Computed properties of NbZn2Sn (P4/mmm)

NbZn2Sn was built from NbZn2Al (P4/mmm) by replacing Al by Sn.

Structure relaxed by PBEsol in the program VASP. Relaxed separately: the machine-learned potential PET-MAD-S 1.6 and MS-B86bl (VASP).

Computing times, on virtual CPUs of a shared Intel Xeon server
Method | k-points | One run
PBEsol (VASP) | 10×10×10 | 80 s on 1 CPU
MS-B86bl (VASP) | 10×10×10 | 3.6 min on 2 CPUs
PET-MAD-S 1.6 | n/a | under 1 s on 1 CPU
One run is the wall time to compute the 4-atom cell from scratch, at fixed geometry with those k-points, plus any analysis of its bands, orbitals and charges, which differs between methods.

The Fermi velocity is from interpolated bands, which at times puts it 10 to 20% too low. MS-B86bl is a meta-GGA “made simple”, meant for molecules on metals. The density of states is a broadened average over interpolated bands, and can be 20% or more from the value at the Fermi level itself.

The crystal is tetragonal (P4/mmm). Its primitive cell in extended XYZ format, in Å:
4
Lattice="4.0749 0 0 0 4.0749 0 0 0 3.9961" pbc="T T T"
Sn 2.037 2.037 0
Zn 0 2.037 1.998
Zn 2.037 0 1.998
Nb 0 0 0

At 0 K, PBEsol finds no imaginary vibration at the zone centre.

Formation energy (eV/atom): PBEsol gives −0.042, PET-MAD-S 1.6 gives −0.080, MS-B86bl gives −0.051
Volume per atom (Å³): PBEsol gives 16.59, PET-MAD-S 1.6 gives 17.06, MS-B86bl gives 16.98
Bulk modulus (GPa): PBEsol gives 125, PET-MAD-S 1.6 gives 105
Density of states at E_F (states/eV per atom): PBEsol gives 0.62, MS-B86bl gives 0.58
Shear modulus (GPa): PBEsol gives 48, PET-MAD-S 1.6 gives 47
Highest phonon at Γ (cm⁻¹): PBEsol gives 220, PET-MAD-S 1.6 gives 211
Mean Fermi velocity (10⁵ m/s): PBEsol gives 4.8, MS-B86bl gives 5.1

It has no band gap in PBEsol, and the states at the Fermi level are mainly Nb d.